Tetragonal CdSnP2 from first principles

This crystal was built from CdSnP2 (I-42d) by rearranging the Cd and Sn atoms into a pattern of space group P-4m2.

We optimised the atoms and lattice with plane-wave r2SCAN in VASP, keeping the symmetry. We then ran the hybrid HSE06 (VASP) on the result. For comparison we relaxed it with PBEsol (VASP).

Computing times, on virtual CPUs of a shared Intel Xeon server
Method | k-points | One run
r2SCAN (VASP) | 9×9×6 | 2.5 min on 1 CPU
PBEsol (VASP) | 9×9×6 | 72 s on 1 CPU
rSCAN (VASP) | 9×9×6 | 3.2 min on 1 CPU
mTASK (VASP) | 9×9×6 | 13 min on 1 CPU
r2SCAN0 (VASP) | 5×5×4 | 80 s on 12 CPUs
HSE06 (VASP) | 8×8×6 | 6.6 min on 16 CPUs
RPA@r2SCAN (VASP) | n/a | 92 min on 16 CPUs
One run is the wall time to compute the 4-atom cell from scratch, at fixed geometry with those k-points, plus any analysis of its bands, orbitals and charges, which differs between methods. HSE06 (VASP) takes its exact exchange from every second k-point along each axis. The RPA's time for a cell covers about twenty starts of its program, on the primitive cell and several k-meshes, which count as one run.

The formation energy's elemental references include orthorhombic P. Optical values are for the mean permittivity over polarisations, from direct transitions, broadened by 0.1 eV or more, and lack excitons, local fields and phonons. They have a k-mesh of their own (22×22×16), which can leave them a few per cent off. For HSE06 they come from the transitions of r2SCAN, all moved by the difference between the direct gaps, which can jump by a few tenths of an eV where that gap changes its k-point or its bands. The onset of absorption is not the band gap. In tests on known crystals, it was typically 23% too low in PBEsol and 8% too low in r2SCAN, but 9% too high with the hybrid HSE06.

Tetragonal, P-4m2 (No. 115), with a = 4.115 Å, c = 6.016 Å
P 2g (1/2, 0, 0.247)
Cd 1d (0, 0, 1/2)
Sn 1b (1/2, 1/2, 0)

Cd has 4 P at 2.56 Å; Sn has 4 P at 2.54 Å.

Property | r2SCAN | HSE06 | PBEsol
Band gap (eV) | 0.31 | 0.76 | 0.00
Formation energy (eV/atom) | −0.144 | n/a | −0.063
Volume per atom (Å³) | 25.47 | n/a | 25.07
Onset of strong absorption (10 per μm), in eV | 1.54 | 1.86 | n/a
Reflectance at 589 nm (%) | 31.3 | 30.9 | 32.5
Refractive index at 589 nm | 3.34 | 3.34 | 3.46

In r2SCAN the valence edge is mainly P p; the conduction edge is mainly P s and Sn s. r2SCAN0 typically makes a semiconductor's gap 0.7 eV too wide. The hybrid r2SCAN0 in the program VASP disagrees on the band gap, giving 1.52 eV. Local-orbital BLYP in the program SIESTA disagrees on the volume per atom, giving 28.13 Å³.

A sample of this composition has been made, with a cell that fits I-42d (quoted by Martinez et al., 2015).

At 0 K, PBEsol finds no imaginary vibration at the zone centre. The RPA's numerical error is about 5 meV per atom in a crystal with a clear gap and 15 in one without, or at times three times that, so it doesn't resolve smaller differences. In RPA@r2SCAN (VASP), at the r2SCAN geometry, this crystal's formation energy from the elements is −0.128 eV/atom.